Relaxed structures: CaTiNbIr2

In CaTiNbIr2, every Ti atom was replaced by Al or Hf. Each began in the structure of CaTiNbIr2, and the atoms and the lattice relaxed within its symmetry.

CaTiNbIr2 (I-4m2), relaxed in revTPSS (VASP):
{"group": "I-4m2", "cell": {"a": 4.336, "c": 10.537}, "sites": [["Ca", "2a", 0, 0, 0], ["Ir", "4e", 0, 0, 0.3786], ["Nb", "2c", 0, 0.5, 0.25], ["Ti", "2d", 0, 0.5, 0.75]]}

CaTiNbIr2 (I-4m2), relaxed in r2SCAN-L (VASP):
{"group": "I-4m2", "cell": {"a": 4.361, "c": 10.618}, "sites": [["Ca", "2a", 0, 0, 0], ["Ir", "4e", 0, 0, 0.378], ["Nb", "2c", 0, 0.5, 0.25], ["Ti", "2d", 0, 0.5, 0.75]]}

CaTiNbIr2 (I-4m2), relaxed in vdW-DF-C09 (SIESTA):
{"group": "I-4m2", "cell": {"a": 4.328, "c": 10.474}, "sites": [["Ca", "2a", 0, 0, 0], ["Ir", "4e", 0, 0, 0.378], ["Nb", "2c", 0, 0.5, 0.25], ["Ti", "2d", 0, 0.5, 0.75]]}

CaAlNbIr2 (I-4m2), relaxed in revTPSS (VASP):
{"group": "I-4m2", "cell": {"a": 4.137, "c": 11.131}, "sites": [["Al", "2d", 0, 0.5, 0.75], ["Ca", "2a", 0, 0, 0], ["Ir", "4e", 0, 0, 0.385], ["Nb", "2c", 0, 0.5, 0.25]]}

CaAlNbIr2 (I-4m2), relaxed in r2SCAN-L (VASP):
{"group": "I-4m2", "cell": {"a": 4.164, "c": 11.185}, "sites": [["Al", "2d", 0, 0.5, 0.75], ["Ca", "2a", 0, 0, 0], ["Ir", "4e", 0, 0, 0.3842], ["Nb", "2c", 0, 0.5, 0.25]]}

CaAlNbIr2 (I-4m2), relaxed in vdW-DF-C09 (SIESTA):
{"group": "I-4m2", "cell": {"a": 4.145, "c": 11.093}, "sites": [["Al", "2d", 0, 0.5, 0.75], ["Ca", "2a", 0, 0, 0], ["Ir", "4e", 0, 0, 0.3851], ["Nb", "2c", 0, 0.5, 0.25]]}

CaHfNbIr2 (I-4m2), relaxed in PBEsol (our DFT code):
{"group": "I-4m2", "cell": {"a": 4.432, "c": 10.607}, "sites": [["Ca", "2a", 0, 0, 0], ["Hf", "2d", 0, 0.5, 0.75], ["Ir", "4e", 0, 0, 0.3795], ["Nb", "2c", 0, 0.5, 0.25]]}

CaHfNbIr2 (I-4m2), relaxed in revTPSS (VASP):
{"group": "I-4m2", "cell": {"a": 4.433, "c": 10.657}, "sites": [["Ca", "2a", 0, 0, 0], ["Hf", "2d", 0, 0.5, 0.75], ["Ir", "4e", 0, 0, 0.3797], ["Nb", "2c", 0, 0.5, 0.25]]}

CaHfNbIr2 (I-4m2), relaxed in r2SCAN-L (VASP):
{"group": "I-4m2", "cell": {"a": 4.46, "c": 10.751}, "sites": [["Ca", "2a", 0, 0, 0], ["Hf", "2d", 0, 0.5, 0.75], ["Ir", "4e", 0, 0, 0.3794], ["Nb", "2c", 0, 0.5, 0.25]]}

CaHfNbIr2 (I-4m2), relaxed in vdW-DF-C09 (SIESTA):
{"group": "I-4m2", "cell": {"a": 4.423, "c": 10.644}, "sites": [["Ca", "2a", 0, 0, 0], ["Hf", "2d", 0, 0.5, 0.75], ["Ir", "4e", 0, 0, 0.3796], ["Nb", "2c", 0, 0.5, 0.25]]}

CaHfNbIr2 (I-4m2), held on the lattice of CaTiNbIr2, relaxed in r2SCAN (our DFT code):
{"group": "I-4m2", "cell": {"a": 4.36, "c": 10.529}, "sites": [["Ca", "2a", 0, 0, 0], ["Hf", "2d", 0, 0.5, 0.75], ["Ir", "4e", 0, 0, 0.3811], ["Nb", "2c", 0, 0.5, 0.25]]}

CaHfNbIr2 (I-4m2), held on the lattice of CaTiNbIr2, relaxed in PBEsol (our DFT code):
{"group": "I-4m2", "cell": {"a": 4.329, "c": 10.479}, "sites": [["Ca", "2a", 0, 0, 0], ["Hf", "2d", 0, 0.5, 0.75], ["Ir", "4e", 0, 0, 0.3811], ["Nb", "2c", 0, 0.5, 0.25]]}

CaHfNbIr2 (I-4m2), held on the lattice of CaTiNbIr2, relaxed in revTPSS (VASP):
{"group": "I-4m2", "cell": {"a": 4.337, "c": 10.535}, "sites": [["Ca", "2a", 0, 0, 0], ["Hf", "2d", 0, 0.5, 0.75], ["Ir", "4e", 0, 0, 0.3813], ["Nb", "2c", 0, 0.5, 0.25]]}

CaHfNbIr2 (I-4m2), held on the lattice of CaTiNbIr2, relaxed in r2SCAN-L (VASP):
{"group": "I-4m2", "cell": {"a": 4.361, "c": 10.618}, "sites": [["Ca", "2a", 0, 0, 0], ["Hf", "2d", 0, 0.5, 0.75], ["Ir", "4e", 0, 0, 0.3811], ["Nb", "2c", 0, 0.5, 0.25]]}

CaHfNbIr2 (I-4m2), held on the lattice of CaTiNbIr2, relaxed in vdW-DF-C09 (SIESTA):
{"group": "I-4m2", "cell": {"a": 4.328, "c": 10.474}, "sites": [["Ca", "2a", 0, 0, 0], ["Hf", "2d", 0, 0.5, 0.75], ["Ir", "4e", 0, 0, 0.3809], ["Nb", "2c", 0, 0.5, 0.25]]}
